Trigonal SrCdSn2O6 from first principles

This crystal was derived from CdSnO3 (R-3) by replacing 50% of the Cd by Zn in an ordered pattern, then replacing Zn by Sr.

Structure relaxed by PBEsol in the program VASP. Also run on that structure: r2SCAN (VASP). Relaxed separately: the machine-learned potential MACE-MPA-0.

Computing times, on virtual CPUs of a shared server
Method | k-points | One run
PBEsol (VASP) | 7×7×7 | 3.6 min on 2 CPUs
r2SCAN (VASP) | 7×7×7 | 9.5 min on 4 CPUs
MACE-MPA-0 | n/a | under 1 s on 1 CPU
One run is the wall time to compute the 10-atom cell from scratch, at fixed geometry with those k-points, plus any analysis of its bands, orbitals and charges, which differs between methods.

In PBEsol, the valence edge lies off the points of symmetry and was only roughly located, which at times puts the hole mass 10% or more off.

Property | Method and value
Band gap (eV) | PBEsol gives 1.66, r2SCAN gives 2.29
Formation energy (eV/atom) | PBEsol gives −1.919, MACE-MPA-0 gives −1.981
Volume per atom (Å³) | PBEsol gives 13.85, MACE-MPA-0 gives 14.36
Bulk modulus (GPa) | MACE-MPA-0 gives 115
Harmonic-mean electron mass (m_e) | PBEsol gives 0.235
Harmonic-mean hole mass (m_e) | PBEsol gives 2.17

In PBEsol the gap is indirect; the valence edge is mainly O p; the conduction edge is mainly Sn s, O s and Cd s.

At 0 K, MACE-MPA-0 finds no imaginary vibration in a supercell of 80 atoms.

The crystal is trigonal (R3). Its primitive cell in JSON:
{"lattice_angstrom": [[2.7778, 1.6037, 5.1809], [-2.7778, 1.6037, 5.1809], [0.0, -3.2075, 5.1809]], "species": ["O", "O", "O", "O", "O", "O", "Sr", "Cd", "Sn", "Sn"], "fractional": [[0.1815, 0.9892, 0.5576], [0.0494, 0.4429, 0.7838], [0.4429, 0.7838, 0.0494], [0.5576, 0.1815, 0.9892], [0.9892, 0.5576, 0.1815], [0.7838, 0.0494, 0.4429], [0.6319, 0.6319, 0.6319], [0.3645, 0.3645, 0.3645], [0.8438, 0.8438, 0.8438], [0.1554, 0.1554, 0.1554]]}